Relaxed structures: MgNi2AuN

In MgNi2AuN, every Mg atom was replaced by Cu, Zn or Cd. Each began in the structure of MgNi2AuN, and the atoms and the lattice relaxed within its symmetry.

MgNi2AuN (P4/mmm), relaxed in SG4 (VASP):
{"group": "P4/mmm", "cell": {"a": 3.784, "c": 4.135}, "sites": [["Au", "1c", 0.5, 0.5, 0], ["Mg", "1a", 0, 0, 0], ["N", "1b", 0, 0, 0.5], ["Ni", "2e", 0, 0.5, 0.5]]}

MgNi2AuN (P4/mmm), relaxed in AM05 (SIESTA):
{"group": "P4/mmm", "cell": {"a": 3.773, "c": 4.156}, "sites": [["Au", "1c", 0.5, 0.5, 0], ["Mg", "1a", 0, 0, 0], ["N", "1b", 0, 0, 0.5], ["Ni", "2e", 0, 0.5, 0.5]]}

CuNi2AuN (P4/mmm), relaxed in SG4 (VASP):
{"group": "P4/mmm", "cell": {"a": 3.751, "c": 3.917}, "sites": [["Au", "1c", 0.5, 0.5, 0], ["Cu", "1a", 0, 0, 0], ["N", "1b", 0, 0, 0.5], ["Ni", "2e", 0, 0.5, 0.5]]}

CuNi2AuN (P4/mmm), relaxed in r2SCAN+rVV10 (VASP):
{"group": "P4/mmm", "cell": {"a": 3.77, "c": 3.922}, "sites": [["Au", "1c", 0.5, 0.5, 0], ["Cu", "1a", 0, 0, 0], ["N", "1b", 0, 0, 0.5], ["Ni", "2e", 0, 0.5, 0.5]]}

CuNi2AuN (P4/mmm), relaxed in HSE06 (our DFT code):
{"group": "P4/mmm", "cell": {"a": 3.789, "c": 3.907}, "sites": [["Au", "1c", 0.5, 0.5, 0], ["Cu", "1a", 0, 0, 0], ["N", "1b", 0, 0, 0.5], ["Ni", "2e", 0, 0.5, 0.5]]}

CuNi2AuN (P4/mmm), relaxed in AM05 (SIESTA):
{"group": "P4/mmm", "cell": {"a": 3.743, "c": 3.918}, "sites": [["Au", "1c", 0.5, 0.5, 0], ["Cu", "1a", 0, 0, 0], ["N", "1b", 0, 0, 0.5], ["Ni", "2e", 0, 0.5, 0.5]]}

ZnNi2AuN (P4/mmm), relaxed in PBEsol (our DFT code):
{"group": "P4/mmm", "cell": {"a": 3.768, "c": 4.043}, "sites": [["Au", "1c", 0.5, 0.5, 0], ["N", "1b", 0, 0, 0.5], ["Ni", "2e", 0, 0.5, 0.5], ["Zn", "1a", 0, 0, 0]]}

ZnNi2AuN (P4/mmm), relaxed in r2SCAN+rVV10 (VASP):
{"group": "P4/mmm", "cell": {"a": 3.802, "c": 4.011}, "sites": [["Au", "1c", 0.5, 0.5, 0], ["N", "1b", 0, 0, 0.5], ["Ni", "2e", 0, 0.5, 0.5], ["Zn", "1a", 0, 0, 0]]}

ZnNi2AuN (P4/mmm), relaxed in HSE06 (our DFT code):
{"group": "P4/mmm", "cell": {"a": 3.828, "c": 3.991}, "sites": [["Au", "1c", 0.5, 0.5, 0], ["N", "1b", 0, 0, 0.5], ["Ni", "2e", 0, 0.5, 0.5], ["Zn", "1a", 0, 0, 0]]}

ZnNi2AuN (P4/mmm), relaxed in AM05 (SIESTA):
{"group": "P4/mmm", "cell": {"a": 3.761, "c": 4.006}, "sites": [["Au", "1c", 0.5, 0.5, 0], ["N", "1b", 0, 0, 0.5], ["Ni", "2e", 0, 0.5, 0.5], ["Zn", "1a", 0, 0, 0]]}

CdNi2AuN (P4/mmm), unstable to distortion according to a learned potential, relaxed in PBEsol (our DFT code):
{"group": "P4/mmm", "cell": {"a": 3.787, "c": 4.496}, "sites": [["Au", "1c", 0.5, 0.5, 0], ["Cd", "1a", 0, 0, 0], ["N", "1b", 0, 0, 0.5], ["Ni", "2e", 0, 0.5, 0.5]]}

CdNi2AuN (P4/mmm), unstable to distortion according to a learned potential, relaxed in r2SCAN+rVV10 (VASP):
{"group": "P4/mmm", "cell": {"a": 3.817, "c": 4.495}, "sites": [["Au", "1c", 0.5, 0.5, 0], ["Cd", "1a", 0, 0, 0], ["N", "1b", 0, 0, 0.5], ["Ni", "2e", 0, 0.5, 0.5]]}

CdNi2AuN (P4/mmm), unstable to distortion according to a learned potential, relaxed in HSE06 (our DFT code):
{"group": "P4/mmm", "cell": {"a": 3.856, "c": 4.385}, "sites": [["Au", "1c", 0.5, 0.5, 0], ["Cd", "1a", 0, 0, 0], ["N", "1b", 0, 0, 0.5], ["Ni", "2e", 0, 0.5, 0.5]]}

CdNi2AuN (P4/mmm), unstable to distortion according to a learned potential, relaxed in AM05 (SIESTA):
{"group": "P4/mmm", "cell": {"a": 3.786, "c": 4.482}, "sites": [["Au", "1c", 0.5, 0.5, 0], ["Cd", "1a", 0, 0, 0], ["N", "1b", 0, 0, 0.5], ["Ni", "2e", 0, 0.5, 0.5]]}

ZnNi2AuN (P4/mmm), held on the lattice of MgNi2AuN, spin-polarized, relaxed in r2SCAN (our DFT code):
{"group": "P4/mmm", "cell": {"a": 3.81, "c": 4.137}, "sites": [["Au", "1c", 0.5, 0.5, 0], ["N", "1b", 0, 0, 0.5], ["Ni", "2e", 0, 0.5, 0.5], ["Zn", "1a", 0, 0, 0]]}

ZnNi2AuN (P4/mmm), held on the lattice of MgNi2AuN, spin-polarized, relaxed in PBEsol (our DFT code):
{"group": "P4/mmm", "cell": {"a": 3.781, "c": 4.149}, "sites": [["Au", "1c", 0.5, 0.5, 0], ["N", "1b", 0, 0, 0.5], ["Ni", "2e", 0, 0.5, 0.5], ["Zn", "1a", 0, 0, 0]]}

ZnNi2AuN (P4/mmm), held on the lattice of MgNi2AuN, spin-polarized, relaxed in r2SCAN+rVV10 (VASP):
{"group": "P4/mmm", "cell": {"a": 3.805, "c": 4.114}, "sites": [["Au", "1c", 0.5, 0.5, 0], ["N", "1b", 0, 0, 0.5], ["Ni", "2e", 0, 0.5, 0.5], ["Zn", "1a", 0, 0, 0]]}

ZnNi2AuN (P4/mmm), held on the lattice of MgNi2AuN, spin-polarized, relaxed in HSE06 (our DFT code) (doubtful):
{"group": "P4/mmm", "cell": {"a": 3.846, "c": 4.066}, "sites": [["Au", "1c", 0.5, 0.5, 0], ["N", "1b", 0, 0, 0.5], ["Ni", "2e", 0, 0.5, 0.5], ["Zn", "1a", 0, 0, 0]]}

ZnNi2AuN (P4/mmm), held on the lattice of MgNi2AuN, spin-polarized, relaxed in AM05 (SIESTA):
{"group": "P4/mmm", "cell": {"a": 3.773, "c": 4.155}, "sites": [["Au", "1c", 0.5, 0.5, 0], ["N", "1b", 0, 0, 0.5], ["Ni", "2e", 0, 0.5, 0.5], ["Zn", "1a", 0, 0, 0]]}
